Relaxed structures from a DFT study of Bi on Si's site in SiC (F-43m)

They can include metastable forms, forms that only their symmetry keeps from distorting, and reference structures, such as a clean host or a free molecule. Many lattices were held, and may come from another functional.

A supercell with the defect (1 Bi, 32 C and 31 Si atoms, charge +1), relaxed in r2SCAN:
64
Lattice="0 8.7081 0 -8.7081 0 0 0 0 8.7081" pbc="T T T"
Si -4.355 0 0
Bi -0.001 0 0
Si -6.482 2.227 -0.001
Si -2.227 2.227 0
Si -4.355 4.354 0
Si -0.001 4.354 0
Si -6.482 6.482 0
Si -2.227 6.482 -0.001
C -3.265 1.089 1.088
C -5.423 3.287 1.095
C -1.089 3.264 1.088
C -7.62 5.445 1.088
C -3.287 5.422 1.095
C -5.445 7.62 1.088
C -7.472 1.237 1.236
C -1.237 7.472 1.236
Si -6.482 0 2.227
Si -2.227 0.001 2.227
Si -4.351 2.184 2.184
Si -0.001 2.227 2.227
Si -6.525 4.358 2.184
Si -2.185 4.35 2.184
Si -4.359 6.525 2.184
Si 0 6.482 2.227
C -5.423 1.096 3.286
C -1.089 1.089 3.264
C -7.614 3.287 3.286
C -3.268 3.267 3.267
C -5.442 5.442 3.267
C -1.096 5.422 3.286
C -7.62 7.62 3.264
C -3.287 7.613 3.286
Si -2.185 2.184 4.35
Si -6.525 6.525 4.35
Si -4.355 0 4.354
Si -0.001 0 4.354
Si -6.525 2.184 4.358
Si -4.355 4.354 4.354
Si -0.001 4.354 4.354
Si -2.185 6.525 4.358
C -7.62 1.089 5.444
C -3.287 1.096 5.422
C -5.442 3.267 5.441
C -1.096 3.287 5.422
C -7.614 5.422 5.422
C -3.268 5.442 5.441
C -5.423 7.613 5.422
C -1.089 7.62 5.444
Si -6.482 0.001 6.481
Si -2.227 0 6.481
Si -4.359 2.184 6.524
Si 0 2.227 6.481
Si -6.525 4.35 6.524
Si -2.185 4.358 6.524
Si -4.351 6.525 6.524
Si -0.001 6.482 6.481
C -1.237 1.237 7.471
C -7.472 7.472 7.471
C -5.445 1.089 7.619
C -7.62 3.264 7.619
C -3.287 3.287 7.613
C -5.423 5.422 7.613
C -1.089 5.445 7.619
C -3.265 7.62 7.619

A supercell with the defect (1 Bi, 108 C and 107 Si atoms, charge +1), relaxed in r2SCAN:
216
Lattice="0 13.0622 0 -13.0622 0 0 0 0 13.0622" pbc="T T T"
Si -8.7 0 0
Si -4.362 0 0
Bi -0.001 -0.001 0.001
Si -10.828 2.234 -0.001
Si -6.531 2.18 0
Si -2.233 2.234 0
Si -8.69 4.372 0
Si -4.372 4.372 -0.001
Si 0 4.362 0
Si -10.882 6.531 0
Si -6.531 6.531 0
Si -2.18 6.531 0
Si -8.69 8.691 -0.001
Si -4.372 8.69 0
Si 0 8.701 0
Si -10.828 10.829 0
Si -2.234 10.828 0
Si -6.531 10.882 0
C -7.619 1.09 1.09
C -3.266 1.089 1.089
C -9.766 3.296 1.098
C -5.445 3.269 1.09
C -1.089 3.266 1.089
C -11.972 5.443 1.09
C -7.612 5.45 1.091
C -3.269 5.445 1.09
C -9.794 7.617 1.09
C -5.45 7.612 1.091
C -1.09 7.619 1.09
C -11.974 9.796 1.089
C -7.618 9.793 1.09
C -3.297 9.765 1.098
C -9.797 11.973 1.089
C -5.444 11.972 1.09
C -11.821 1.241 1.24
C -1.243 11.819 1.243
Si -10.828 0 2.233
Si -6.531 0 2.18
Si -2.234 0 2.234
Si -8.693 2.185 2.185
Si -4.361 2.183 2.183
Si 0 2.234 2.233
Si -10.877 4.369 2.185
Si -6.53 4.359 2.181
Si -2.183 4.361 2.183
Si -8.704 6.532 2.181
Si -4.359 6.53 2.181
Si 0 6.531 2.18
Si -10.879 8.701 2.183
Si -6.532 8.704 2.181
Si -2.185 8.693 2.185
Si 0 10.828 2.234
Si -8.701 10.879 2.183
Si -4.369 10.877 2.185
C -9.766 1.097 3.296
C -5.445 1.089 3.269
C -1.089 1.089 3.266
C -11.965 3.296 3.296
C -7.614 3.271 3.271
C -3.267 3.267 3.267
C -9.791 5.448 3.271
C -5.443 5.443 3.268
C -1.09 5.445 3.269
C -11.973 7.617 3.269
C -7.619 7.619 3.268
C -3.271 7.614 3.271
C -9.795 9.795 3.267
C -5.449 9.791 3.271
C -1.098 9.765 3.297
C -11.974 11.973 3.266
C -7.618 11.973 3.269
C -3.297 11.964 3.297
Si -8.69 0.001 4.372
Si -4.372 0 4.372
Si 0 0 4.362
Si -10.877 2.185 4.369
Si -6.53 2.181 4.358
Si -2.183 2.183 4.361
Si -8.704 4.358 4.358
Si -4.357 4.357 4.357
Si 0.001 4.372 4.372
Si -10.881 6.532 4.358
Si -6.531 6.531 4.356
Si -2.181 6.53 4.359
Si -8.705 8.705 4.357
Si -4.358 8.704 4.358
Si 0 8.69 4.372
Si -10.879 10.879 4.361
Si -6.532 10.881 4.359
Si -2.185 10.877 4.369
C -11.972 1.09 5.444
C -3.269 1.089 5.445
C -9.791 3.271 5.448
C -5.443 3.268 5.443
C -1.09 3.269 5.445
C -7.618 5.444 5.444
C -3.268 5.443 5.443
C -9.794 7.619 5.443
C -5.444 7.618 5.444
C -11.973 9.793 5.445
C -7.619 9.794 5.443
C -3.271 9.791 5.449
C -9.794 11.973 5.445
C -1.09 11.972 5.444
C -7.612 1.091 5.45
C -11.971 5.45 5.45
C -1.091 7.612 5.45
C -5.45 11.971 5.45
Si -10.882 0 6.531
Si -6.531 0 6.531
Si -2.18 0 6.531
Si -8.703 2.181 6.532
Si -4.358 2.181 6.53
Si 0 2.18 6.531
Si -10.881 4.359 6.532
Si -6.531 4.357 6.531
Si -2.181 4.359 6.53
Si -8.706 6.531 6.531
Si -4.356 6.531 6.531
Si 0 6.531 6.531
Si -10.881 8.704 6.53
Si -6.531 8.706 6.531
Si -2.181 8.704 6.532
Si -8.704 10.881 6.53
Si -4.359 10.881 6.532
Si 0 10.882 6.531
C -9.793 1.089 7.617
C -5.45 1.091 7.612
C -1.09 1.09 7.619
C -11.973 3.269 7.617
C -7.619 3.268 7.619
C -3.271 3.271 7.614
C -9.794 5.443 7.619
C -5.444 5.444 7.618
C -1.091 5.45 7.612
C -11.971 7.612 7.612
C -7.618 7.618 7.618
C -3.268 7.619 7.619
C -9.791 9.791 7.614
C -5.443 9.794 7.619
C -1.09 9.793 7.618
C -11.972 11.972 7.619
C -7.612 11.971 7.612
C -3.269 11.973 7.618
Si -8.69 0 8.69
Si -4.372 0.001 8.69
Si 0 0 8.7
Si -10.879 2.183 8.7
Si -6.532 2.181 8.703
Si -2.185 2.185 8.693
Si -8.705 4.357 8.705
Si -4.358 4.358 8.704
Si 0 4.372 8.69
Si -10.881 6.53 8.703
Si -6.531 6.531 8.706
Si -2.181 6.532 8.704
Si -8.704 8.704 8.704
Si -4.357 8.705 8.705
Si 0.001 8.691 8.69
Si -10.877 10.877 8.693
Si -6.53 10.881 8.704
Si -2.183 10.879 8.701
C -11.973 1.089 9.796
C -7.617 1.089 9.793
C -3.296 1.097 9.766
C -9.795 3.267 9.795
C -5.448 3.271 9.791
C -1.098 3.296 9.766
C -11.973 5.445 9.793
C -7.619 5.443 9.794
C -3.271 5.448 9.791
C -9.791 7.614 9.791
C -5.443 7.619 9.794
C -1.09 7.617 9.794
C -11.965 9.766 9.766
C -7.614 9.791 9.791
C -3.267 9.795 9.795
C -9.766 11.965 9.766
C -5.445 11.973 9.794
C -1.089 11.973 9.797
Si -10.828 0.001 10.828
Si -2.233 0 10.828
Si 0.001 2.234 10.828
Si 0 10.829 10.828
Si -6.531 0 10.882
Si -8.7 2.183 10.879
Si -4.369 2.185 10.877
Si -10.879 4.362 10.879
Si -6.532 4.359 10.881
Si -2.185 4.369 10.877
Si -8.703 6.53 10.881
Si -4.358 6.532 10.881
Si 0 6.531 10.882
Si -10.877 8.693 10.877
Si -6.53 8.704 10.881
Si -2.183 8.701 10.879
Si -8.693 10.877 10.877
Si -4.361 10.879 10.879
C -1.24 1.241 11.821
C -11.821 11.823 11.821
C -9.796 1.089 11.973
C -5.444 1.09 11.972
C -11.973 3.266 11.973
C -7.617 3.269 11.973
C -3.296 3.296 11.965
C -9.793 5.445 11.973
C -5.45 5.45 11.971
C -1.09 5.443 11.972
C -11.972 7.619 11.972
C -7.612 7.612 11.971
C -3.269 7.617 11.973
C -9.766 9.766 11.965
C -5.445 9.793 11.973
C -1.089 9.796 11.974
C -7.619 11.972 11.972
C -3.266 11.973 11.974

A supercell with the defect (1 Bi, 32 C and 31 Si atoms, charge +1), relaxed in HSE06 with r2SCAN's correction to the forces for the k-mesh:
64
Lattice="0 8.6873 0 -8.6873 0 0 0 0 8.6873" pbc="T T T"
Si -4.343 0.001 -0.001
Si -2.22 2.222 0
Si -4.343 4.345 -0.001
Si 0.001 4.345 -0.001
Si -6.465 6.467 0
C -3.257 1.085 1.087
C -5.41 3.277 1.094
C -1.087 3.255 1.087
C -7.602 5.43 1.087
C -3.279 5.409 1.094
C -5.432 7.601 1.087
C -7.46 1.227 1.23
C -1.228 7.459 1.228
Si -6.465 0 2.22
Si -2.22 0.002 2.22
Si -4.339 2.18 2.178
Si 0 2.222 2.22
Si -6.508 4.348 2.178
Si -2.178 4.341 2.178
Si -8.685 6.468 2.22
Si -4.346 6.51 2.178
C -5.41 1.092 3.279
C -1.087 1.085 3.257
C -7.595 3.277 3.279
C -3.26 3.258 3.26
C -5.429 5.427 3.26
C -1.094 5.409 3.279
C -7.602 7.601 3.257
C -3.279 7.594 3.279
Si -4.343 0.001 4.343
Si 0.001 0.001 4.343
Si -6.508 2.179 4.347
Si -2.178 2.18 4.339
Si -4.343 4.345 4.343
Si 0.001 4.345 4.343
Si -6.508 6.51 4.339
Si -2.178 6.51 4.346
C -7.603 1.085 5.433
C -3.279 1.092 5.41
C -5.429 3.258 5.429
C -1.094 3.277 5.41
C -7.595 5.408 5.41
C -3.26 5.427 5.429
C -5.41 7.593 5.41
C -1.087 7.601 5.432
Si -6.465 0.001 6.465
Si -2.22 0 6.465
Si -8.686 2.222 6.465
Si -4.347 2.179 6.508
Si -6.508 4.34 6.508
Si -2.178 4.349 6.508
Si -4.339 6.51 6.508
Si 0 6.467 6.465
C -1.23 1.227 7.46
C -7.46 7.457 7.46
C -5.433 1.085 7.603
C -7.603 3.255 7.603
C -3.279 3.277 7.595
C -5.41 5.408 7.595
C -1.087 5.43 7.602
C -3.257 7.601 7.602
Bi -8.686 0.002 8.685
Si -6.465 2.222 8.686
Si -2.22 6.468 8.686

A supercell with the defect (1 Bi, 32 C and 31 Si atoms, charge +1), relaxed in PBEsol with r2SCAN's correction to the forces for the k-mesh:
64
Lattice="0 8.7165 0 -8.7165 0 0 0 0 8.7165" pbc="T T T"
Bi 0.001 0.001 -0.001
Si -2.228 2.23 0.001
Si -6.486 6.488 0.001
C -3.268 1.089 1.09
C -5.428 3.288 1.098
C -1.091 3.266 1.091
C -7.628 5.448 1.09
C -3.29 5.426 1.098
C -5.45 7.626 1.091
C -7.479 1.237 1.238
C -1.239 7.477 1.239
Si -2.228 0.003 2.228
Si -4.353 2.187 2.185
Si -0.001 2.23 2.228
Si -6.53 4.363 2.185
Si -2.185 4.355 2.185
Si -8.714 6.488 2.228
Si -4.361 6.532 2.185
Si -6.486 8.716 2.228
C -5.428 1.096 3.29
C -1.09 1.089 3.268
C -7.62 3.288 3.29
C -3.271 3.269 3.271
C -5.447 5.446 3.271
C -1.098 5.426 3.29
C -7.628 7.626 3.268
C -3.29 7.618 3.29
Si -8.716 0.001 4.357
Si -4.357 0.001 4.357
Si -6.53 2.187 4.361
Si -2.185 2.187 4.353
Si -4.357 4.359 4.357
Si 0.001 4.359 4.357
Si -6.53 6.532 4.353
Si -2.185 6.532 4.361
C -3.29 1.096 5.428
C -5.447 3.269 5.447
C -1.098 3.288 5.428
C -7.62 5.426 5.428
C -3.271 5.446 5.447
C -5.428 7.618 5.428
C -7.628 1.089 5.45
C -1.091 7.626 5.45
Si -6.486 0.003 6.486
Si -8.713 2.23 6.486
Si -4.361 2.187 6.53
Si -6.53 4.356 6.53
Si -2.185 4.363 6.53
Si -4.353 6.532 6.53
Si -0.001 6.488 6.486
Si -2.228 8.716 6.486
C -1.238 1.237 7.479
C -7.479 7.478 7.479
C -5.45 1.089 7.628
C -7.628 3.266 7.628
C -3.29 3.288 7.62
C -5.428 5.426 7.62
C -1.09 5.448 7.628
C -3.268 7.626 7.628
Si -4.357 0.001 8.716
Si -6.486 2.23 8.713
Si -8.716 4.359 8.716
Si -4.357 4.359 8.716
Si -2.228 6.488 8.714
